Crystal record: Ba2AlBiO6 (Fm-3m)

This crystal was modelled from Ba2ScBiO6 (Fm-3m) by replacing Sc by Al.

The geometry is from r2SCAN (our DFT code, 500 eV cutoff) under symmetry constraints. Single-point runs followed with the hybrid HSE06 (our DFT code). Values from PBEsol (our DFT code) follow a separate relaxation.

Computing times, on virtual CPUs of a shared AMD EPYC server
Method | k-points | One run
r2SCAN (our DFT code) | 6×6×6 | 22 s on 1 CPU
r2SCAN (VASP) | 6×6×6 | not given
PBEsol (our DFT code) | 6×6×6 | 13 s on 1 CPU
r2SCAN+rVV10 (our DFT code) | 6×6×6 | 12 s on 1 CPU
rMS-RPBEl (VASP) | 6×6×6 | not given
revM06 (VASP) | 3×3×3 | not given
HSE06 (our DFT code) | 3×3×3 | 29 s on 1 CPU
RPA@r2SCAN (VASP) | n/a | not given
One run is the wall time to compute the 10-atom cell from scratch, at fixed geometry with those k-points, plus any analysis of its bands, orbitals and charges, which differs between methods. Semilocal runs correct the energies, forces and stresses of HSE06 (our DFT code) for a coarse k-mesh, and a single run's time leaves them out. The RPA's time for a cell covers about twenty starts of its program, on the primitive cell and several k-meshes, which count as one run.

Spin-orbit coupling is left out of the properties listed below, though the crystal holds Bi. The HSE06 k-mesh is coarse, which can put its gap about 0.1 eV off.

The crystal is cubic (Fm-3m). Its primitive cell in JSON:
{"lattice_angstrom": [[0.0, 4.064, 4.064], [4.064, 0.0, 4.064], [4.064, 4.064, 0.0]], "species": ["O", "O", "O", "O", "O", "O", "Al", "Ba", "Ba", "Bi"], "fractional": [[0.7403, 0.2597, 0.2597], [0.2597, 0.7403, 0.7403], [0.2597, 0.7403, 0.2597], [0.7403, 0.2597, 0.7403], [0.2597, 0.2597, 0.7403], [0.7403, 0.7403, 0.2597], [0.5, 0.5, 0.5], [0.25, 0.25, 0.25], [0.75, 0.75, 0.75], [0.0, 0.0, 0.0]]}

At 0 K, PBEsol finds no imaginary vibration at the zone centre. The RPA's numerical error is about 5 meV per atom in a crystal with a clear gap and 15 in one without, or at times three times that, so it doesn't resolve smaller differences. In RPA@r2SCAN (VASP), at the r2SCAN geometry, this crystal's formation energy from the elements is −2.491 eV/atom.

Property | r2SCAN | HSE06 | PBEsol
Band gap (eV) | 0.27 | 1.19 | 0.00
Formation energy (eV/atom) | −2.448 | n/a | −2.314
Volume per atom (Å³) | 13.42 | n/a | 13.31
Bulk modulus (GPa) | n/a | n/a | 141
Harmonic-mean electron mass (m_e) | n/a | 0.177 | n/a

The r2SCAN gap is so narrow that the bands may be crossed or inverted. In VASP, r2SCAN gives a band gap of 0.19 eV. revM06 typically makes a semiconductor's gap 1.3 eV too wide. The hybrid revM06 in the program VASP disagrees on the band gap, giving 3.30 eV.